Relaxed structures: Pt7NiGeSi7

A uniaxial stress strained Pt7NiGeSi7 along [010]. Positive strain is tensile. Indices refer to the conventional cell of the ordered crystal (Pm). The atoms and the rest of the lattice relaxed, so that the only stress is the imposed one.

Pt7NiGeSi7 (Pm), relaxed in PBE (VASP):
{"group": "Pm", "cell": {"a": 8.218, "b": 3.606, "c": 8.222, "beta": 93.62}, "sites": [["Ge", "1b", 0.1132, 0.5, 0.2038], ["Ni", "1b", 0.9026, 0.5, 0.6006], ["Pt", "1a", 0.0898, 0, 0.4219], ["Pt", "1a", 0.4024, 0, 0.5949], ["Pt", "1a", 0.5918, 0, 0.8971], ["Pt", "1a", 0.8944, 0, 0.0889], ["Pt", "1b", 0.0955, 0.5, 0.8921], ["Pt", "1b", 0.4076, 0.5, 0.0992], ["Pt", "1b", 0.6066, 0.5, 0.4078], ["Si", "1a", 0.2972, 0, 0.8803], ["Si", "1a", 0.3845, 0, 0.3005], ["Si", "1a", 0.8015, 0, 0.3894], ["Si", "1a", 0.8821, 0, 0.7858], ["Si", "1b", 0.1949, 0.5, 0.6175], ["Si", "1b", 0.6346, 0.5, 0.7013], ["Si", "1b", 0.7013, 0.5, 0.1189]]}

Pt7NiGeSi7 (Pm), relaxed in r2SCAN+rVV10 (VASP):
{"group": "Pm", "cell": {"a": 8.146, "b": 3.576, "c": 8.149, "beta": 93.66}, "sites": [["Ge", "1b", 0.1137, 0.5, 0.2035], ["Ni", "1b", 0.9033, 0.5, 0.6009], ["Pt", "1a", 0.0897, 0, 0.4206], ["Pt", "1a", 0.4023, 0, 0.595], ["Pt", "1a", 0.5923, 0, 0.8977], ["Pt", "1a", 0.8953, 0, 0.0894], ["Pt", "1b", 0.0954, 0.5, 0.8928], ["Pt", "1b", 0.4069, 0.5, 0.0988], ["Pt", "1b", 0.6062, 0.5, 0.4079], ["Si", "1a", 0.2973, 0, 0.8793], ["Si", "1a", 0.3829, 0, 0.3002], ["Si", "1a", 0.8012, 0, 0.3889], ["Si", "1a", 0.8812, 0, 0.7857], ["Si", "1b", 0.1947, 0.5, 0.6179], ["Si", "1b", 0.6361, 0.5, 0.7014], ["Si", "1b", 0.7013, 0.5, 0.1198]]}

Pt7NiGeSi7 (Pm), -2.4% uniaxial strain along [010], relaxed in PBE (VASP):
{"group": "Pm", "cell": {"a": 8.291, "b": 3.519, "c": 8.293, "beta": 93.51}, "sites": [["Ge", "1b", 0.1145, 0.5, 0.2018], ["Ni", "1b", 0.9026, 0.5, 0.5996], ["Pt", "1a", 0.0909, 0, 0.4232], ["Pt", "1a", 0.403, 0, 0.5961], ["Pt", "1a", 0.5921, 0, 0.8967], ["Pt", "1a", 0.8931, 0, 0.0883], ["Pt", "1b", 0.0948, 0.5, 0.8922], ["Pt", "1b", 0.4073, 0.5, 0.0994], ["Pt", "1b", 0.6065, 0.5, 0.4072], ["Si", "1a", 0.2995, 0, 0.8794], ["Si", "1a", 0.3822, 0, 0.3034], ["Si", "1a", 0.8047, 0, 0.3867], ["Si", "1a", 0.88, 0, 0.7868], ["Si", "1b", 0.1935, 0.5, 0.6204], ["Si", "1b", 0.6368, 0.5, 0.6986], ["Si", "1b", 0.6985, 0.5, 0.1203]]}

Pt7NiGeSi7 (Pm), -1.2% uniaxial strain along [010], relaxed in PBE (VASP):
{"group": "Pm", "cell": {"a": 8.254, "b": 3.562, "c": 8.256, "beta": 93.59}, "sites": [["Ge", "1b", 0.114, 0.5, 0.2028], ["Ni", "1b", 0.9025, 0.5, 0.6001], ["Pt", "1a", 0.0903, 0, 0.4225], ["Pt", "1a", 0.4027, 0, 0.5955], ["Pt", "1a", 0.592, 0, 0.897], ["Pt", "1a", 0.8939, 0, 0.0886], ["Pt", "1b", 0.0951, 0.5, 0.8921], ["Pt", "1b", 0.4074, 0.5, 0.0992], ["Pt", "1b", 0.6065, 0.5, 0.4075], ["Si", "1a", 0.2983, 0, 0.8798], ["Si", "1a", 0.3834, 0, 0.3019], ["Si", "1a", 0.803, 0, 0.3882], ["Si", "1a", 0.8811, 0, 0.7863], ["Si", "1b", 0.1942, 0.5, 0.6189], ["Si", "1b", 0.6356, 0.5, 0.6999], ["Si", "1b", 0.7, 0.5, 0.1196]]}

Pt7NiGeSi7 (Pm), +1.2% uniaxial strain along [010], relaxed in PBE (VASP):
{"group": "Pm", "cell": {"a": 8.182, "b": 3.649, "c": 8.187, "beta": 93.59}, "sites": [["Ge", "1b", 0.1124, 0.5, 0.2049], ["Ni", "1b", 0.9027, 0.5, 0.601], ["Pt", "1a", 0.0894, 0, 0.4214], ["Pt", "1a", 0.4022, 0, 0.5945], ["Pt", "1a", 0.5917, 0, 0.8972], ["Pt", "1a", 0.8948, 0, 0.0891], ["Pt", "1b", 0.0957, 0.5, 0.8921], ["Pt", "1b", 0.4077, 0.5, 0.0991], ["Pt", "1b", 0.6068, 0.5, 0.4082], ["Si", "1a", 0.2961, 0, 0.8809], ["Si", "1a", 0.3853, 0, 0.299], ["Si", "1a", 0.8001, 0, 0.3904], ["Si", "1a", 0.8831, 0, 0.7852], ["Si", "1b", 0.1958, 0.5, 0.6161], ["Si", "1b", 0.6337, 0.5, 0.7027], ["Si", "1b", 0.7026, 0.5, 0.1182]]}

Pt7NiGeSi7 (Pm), +2.4% uniaxial strain along [010], relaxed in PBE (VASP):
{"group": "Pm", "cell": {"a": 8.147, "b": 3.692, "c": 8.153, "beta": 93.58}, "sites": [["Ge", "1b", 0.1117, 0.5, 0.2059], ["Ni", "1b", 0.9027, 0.5, 0.6014], ["Pt", "1a", 0.0891, 0, 0.4207], ["Pt", "1a", 0.402, 0, 0.594], ["Pt", "1a", 0.5917, 0, 0.8973], ["Pt", "1a", 0.8954, 0, 0.0894], ["Pt", "1b", 0.0958, 0.5, 0.892], ["Pt", "1b", 0.4079, 0.5, 0.0991], ["Pt", "1b", 0.6069, 0.5, 0.4085], ["Si", "1a", 0.2949, 0, 0.8813], ["Si", "1a", 0.3861, 0, 0.2976], ["Si", "1a", 0.7986, 0, 0.3914], ["Si", "1a", 0.8841, 0, 0.7846], ["Si", "1b", 0.1966, 0.5, 0.6149], ["Si", "1b", 0.6328, 0.5, 0.7041], ["Si", "1b", 0.704, 0.5, 0.1177]]}

Pt7NiGeSi7 (Pm), +2.4% uniaxial strain along [010], relaxed in r2SCAN+rVV10 (VASP):
{"group": "Pm", "cell": {"a": 8.073, "b": 3.662, "c": 8.08, "beta": 93.64}, "sites": [["Ge", "1b", 0.112, 0.5, 0.2057], ["Ni", "1b", 0.9034, 0.5, 0.6016], ["Pt", "1a", 0.0891, 0, 0.4195], ["Pt", "1a", 0.402, 0, 0.5941], ["Pt", "1a", 0.5922, 0, 0.8978], ["Pt", "1a", 0.8963, 0, 0.0899], ["Pt", "1b", 0.0957, 0.5, 0.8928], ["Pt", "1b", 0.4072, 0.5, 0.0988], ["Pt", "1b", 0.6063, 0.5, 0.4085], ["Si", "1a", 0.2949, 0, 0.8802], ["Si", "1a", 0.3847, 0, 0.2974], ["Si", "1a", 0.7983, 0, 0.3909], ["Si", "1a", 0.8832, 0, 0.7845], ["Si", "1b", 0.1964, 0.5, 0.6154], ["Si", "1b", 0.6342, 0.5, 0.7042], ["Si", "1b", 0.704, 0.5, 0.1186]]}

Pt7NiGeSi7 (Pm), +2.4% uniaxial strain along [010], other dimensions held, relaxed in PBE (VASP):
{"group": "Pm", "cell": {"a": 8.218, "b": 3.692, "c": 8.222, "beta": 93.61}, "sites": [["Ge", "1b", 0.1115, 0.5, 0.2047], ["Ni", "1b", 0.9029, 0.5, 0.6031], ["Pt", "1a", 0.0886, 0, 0.4203], ["Pt", "1a", 0.4007, 0, 0.5933], ["Pt", "1a", 0.5907, 0, 0.8957], ["Pt", "1a", 0.8936, 0, 0.0887], ["Pt", "1b", 0.0974, 0.5, 0.8919], ["Pt", "1b", 0.4086, 0.5, 0.1006], ["Pt", "1b", 0.6086, 0.5, 0.4091], ["Si", "1a", 0.296, 0, 0.8811], ["Si", "1a", 0.3866, 0, 0.2986], ["Si", "1a", 0.7998, 0, 0.3912], ["Si", "1a", 0.884, 0, 0.7862], ["Si", "1b", 0.1955, 0.5, 0.6146], ["Si", "1b", 0.6326, 0.5, 0.7032], ["Si", "1b", 0.7028, 0.5, 0.1175]]}
